Relaxed structures: BaTiO3

Biaxial strain was applied to BaTiO3 in the (110) plane. Positive strain is tensile. The atoms and the rest of the lattice relaxed, so that the only stress is the imposed one.

BaTiO3 (P4mm), +1% biaxial strain in the (110) plane, relaxed in PBE (VASP):
{"group": "Cmm2", "cell": {"a": 5.625, "b": 5.708, "c": 4.27}, "sites": [["Ba", "2b", 0, 0.5, 0.4067], ["O", "2a", 0, 0, 0.4652], ["O", "4c", 0.25, 0.25, 0.9397], ["Ti", "2a", 0, 0, 0.8886]]}

BaTiO3 (P4mm), +2% biaxial strain in the (110) plane, relaxed in PBE (VASP):
{"group": "Cmm2", "cell": {"a": 5.6, "b": 5.765, "c": 4.312}, "sites": [["Ba", "2b", 0, 0.5, 0.4035], ["O", "2a", 0, 0, 0.4688], ["O", "4c", 0.25, 0.25, 0.9405], ["Ti", "2a", 0, 0, 0.8867]]}

BaTiO3 (P4mm), +3% biaxial strain in the (110) plane, relaxed in PBE (VASP):
{"group": "Cmm2", "cell": {"a": 5.576, "b": 5.821, "c": 4.354}, "sites": [["Ba", "2b", 0, 0.5, 0.3998], ["O", "2a", 0, 0, 0.4725], ["O", "4c", 0.25, 0.25, 0.9414], ["Ti", "2a", 0, 0, 0.8849]]}

BaTiO3 (P4mm), +3% biaxial strain in the (110) plane, other dimensions held, relaxed in PBE (VASP):
{"group": "Cmm2", "cell": {"a": 5.652, "b": 5.821, "c": 4.354}, "sites": [["Ba", "2b", 0, 0.5, 0.3993], ["O", "2a", 0, 0, 0.4732], ["O", "4c", 0.25, 0.25, 0.9413], ["Ti", "2a", 0, 0, 0.8849]]}
